Ca2PbSnO6 (I4/m)

This crystal was modelled from Sr2ZrTiO6 (P4/mmm; itself made from SrTiO3 by substitution) by replacing Zr by Pb, then relaxing it anew from a structure of space group I4/m, then replacing Sr by Ca, then replacing Ti by Sn.

Method
The geometry is from PBEsol (VASP, 520 eV cutoff) under symmetry constraints. Values from the machine-learned potential PET-OMat-S follow a separate relaxation.

Computing times, on virtual CPUs of a shared server
Method | k-points | One run
PBEsol (VASP) | 6×6×6 | 2.9 min on 1 CPU
PET-OMat-S | n/a | under 1 s on 1 CPU
One run is the wall time to compute the 10-atom cell from scratch, at fixed geometry with those k-points, plus any analysis of its bands, orbitals and charges, which differs between methods.

A machine-learned potential finds that this structure, once disturbed, distorts and gains at least 98 meV per atom. Spin-orbit coupling is left out of the properties listed below, though the crystal holds Pb.

Properties
Band gap (eV): PBEsol gives 0.88
Formation energy (eV/atom): PBEsol gives −2.014
Volume per atom (Å³): PBEsol gives 13.29, PET-OMat-S gives 13.78
Harmonic-mean electron mass (m_e): PBEsol gives 0.240

In PBEsol the gap is indirect; the valence edge is mainly O p; the conduction edge is mainly O p and Pb s. Local-orbital PBE in the program CP2K disagrees on the band gap, giving 0.60 eV.

Stability
At 0 K, PET-OMat-S finds it unstable, with imaginary vibration at the zone centre (down to 188i cm⁻¹).

Structure
The crystal is tetragonal (I4/m). Its primitive cell in JSON:
{"lattice_angstrom": [[-2.8278, 2.8278, 4.1547], [2.8278, -2.8278, 4.1547], [2.8278, 2.8278, -4.1547]], "species": ["O", "O", "O", "O", "O", "O", "Sn", "Ca", "Ca", "Pb"], "fractional": [[0.7554, 0.7554, 0.0], [0.2446, 0.2446, 0.0], [0.3263, 0.8389, 0.1653], [0.6737, 0.1611, 0.8347], [0.8389, 0.6737, 0.5126], [0.1611, 0.3263, 0.4874], [0.0, 0.0, 0.0], [0.25, 0.75, 0.5], [0.75, 0.25, 0.5], [0.5, 0.5, 0.0]]}